Relaxed structures: CaF2

Superlattices of CaF2 and SrF2 were built with (001) interfaces. Each has n planes of Ca and then n of Sr, and n was varied. Each stands free: its atoms and lattice relaxed, so the two kinds of layer share one in-plane lattice. The two pure crystals are given unstrained, in the same structure.

SrCaF4 (P4/mmm), 1 + 1 superlattice, relaxed in r2SCAN (our DFT code):
{"group": "P4/mmm", "cell": {"a": 3.964, "c": 5.646}, "sites": [["Ca", "1d", 0.5, 0.5, 0.5], ["F", "4i", 0, 0.5, 0.2624], ["Sr", "1a", 0, 0, 0]]}

SrCaF4 (P4/nmm), 2 + 2 superlattice, relaxed in r2SCAN (our DFT code):
{"group": "P4/nmm", "origin": 2, "cell": {"a": 3.963, "c": 11.292}, "sites": [["Ca", "2c", 0.25, 0.25, 0.8818], ["F", "2a", 0.25, 0.75, 0], ["F", "2b", 0.25, 0.75, 0.5], ["F", "4f", 0.25, 0.75, 0.2373], ["Sr", "2c", 0.25, 0.25, 0.3684]]}

SrCaF4 (P4/nmm), 2 + 2 superlattice, relaxed in LDA (SIESTA):
{"group": "P4/nmm", "origin": 2, "cell": {"a": 3.872, "c": 11.033}, "sites": [["Ca", "2c", 0.25, 0.25, 0.8819], ["F", "2a", 0.25, 0.75, 0], ["F", "2b", 0.25, 0.75, 0.5], ["F", "4f", 0.25, 0.75, 0.2368], ["Sr", "2c", 0.25, 0.25, 0.3683]]}

SrF2 (Fm-3m), relaxed in LDA (SIESTA):
{"group": "Fm-3m", "cell": {"a": 5.651}, "sites": [["F", "8c", 0.25, 0.25, 0.25], ["Sr", "4a", 0, 0, 0]]}
